Relaxed structures: KInP2S7

Biaxial strain was applied to KInP2S7 in the (001) plane. Positive strain is tensile. The atoms and the rest of the lattice relaxed, so that the only stress is the imposed one.

KInP2S7 (C2), relaxed in r2SCAN (GPAW):
{"group": "C2", "cell": {"a": 8.8, "b": 10.086, "c": 6.4, "beta": 98.38}, "sites": [["In", "2a", 0, 0.5009, 0], ["K", "2b", 0, 0.08, 0.5], ["P", "4c", 0.2008, 0.8384, 0.086], ["S", "2a", 0, 0.9602, 0], ["S", "4c", 0.1503, 0.6757, 0.2492], ["S", "4c", 0.1712, 0.4612, 0.7063], ["S", "4c", 0.1974, 0.3135, 0.1734]]}

KInP2S7 (C2), -0.75% biaxial strain in the (001) plane, relaxed in PBEsol (VASP):
{"group": "C2", "cell": {"a": 8.694, "b": 9.902, "c": 6.356, "beta": 99.59}, "sites": [["In", "2a", 0, 0.5018, 0], ["K", "2b", 0, 0.0643, 0.5], ["P", "4c", 0.2015, 0.8402, 0.0895], ["S", "2a", 0, 0.966, 0], ["S", "4c", 0.1501, 0.6772, 0.2576], ["S", "4c", 0.1661, 0.4646, 0.7005], ["S", "4c", 0.2004, 0.3112, 0.1723]]}

KInP2S7 (C2), -1.5% biaxial strain in the (001) plane, relaxed in PBEsol (VASP):
{"group": "C2", "cell": {"a": 8.629, "b": 9.827, "c": 6.396, "beta": 99.56}, "sites": [["In", "2a", 0, 0.502, 0], ["K", "2b", 0, 0.0616, 0.5], ["P", "4c", 0.2012, 0.8408, 0.0911], ["S", "2a", 0, 0.9688, 0], ["S", "4c", 0.1481, 0.6775, 0.2587], ["S", "4c", 0.1651, 0.4651, 0.6998], ["S", "4c", 0.2006, 0.3096, 0.1692]]}

KInP2S7 (C2), -2.25% biaxial strain in the (001) plane, relaxed in PBEsol (VASP) (doubtful):
{"group": "C2", "cell": {"a": 8.566, "b": 9.753, "c": 6.597, "beta": 101.93}, "sites": [["In", "2a", 0, 0.5115, 0], ["K", "2b", 0, 0.9812, 0.5], ["P", "4c", 0.2051, 0.8492, 0.0916], ["S", "2a", 0, 0.9778, 0], ["S", "4c", 0.1558, 0.4758, 0.7059], ["S", "4c", 0.1569, 0.6855, 0.2578], ["S", "4c", 0.2036, 0.3135, 0.1614]]}

KInP2S7 (C2), -2.25% biaxial strain in the (001) plane, relaxed in r2SCAN (GPAW):
{"group": "C2", "cell": {"a": 8.604, "b": 9.855, "c": 6.66, "beta": 101.34}, "sites": [["In", "2a", 0, 0.5113, 0], ["K", "2b", 0, 0.9887, 0.5], ["P", "4c", 0.205, 0.8482, 0.0895], ["S", "2a", 0, 0.9748, 0], ["S", "4c", 0.1571, 0.6849, 0.2523], ["S", "4c", 0.1578, 0.4732, 0.7098], ["S", "4c", 0.2031, 0.3156, 0.162]]}

KInP2S7 (C2), -2.25% biaxial strain in the (001) plane, other dimensions held, relaxed in PBEsol (VASP):
{"group": "C2", "cell": {"a": 8.563, "b": 9.753, "c": 6.311, "beta": 99.41}, "sites": [["In", "2a", 0, 0.5006, 0], ["K", "2b", 0, 0.0704, 0.5], ["P", "4c", 0.2002, 0.8402, 0.0934], ["S", "2a", 0, 0.971, 0], ["S", "4c", 0.1448, 0.6771, 0.2641], ["S", "4c", 0.1643, 0.4639, 0.6941], ["S", "4c", 0.2014, 0.3071, 0.1704]]}
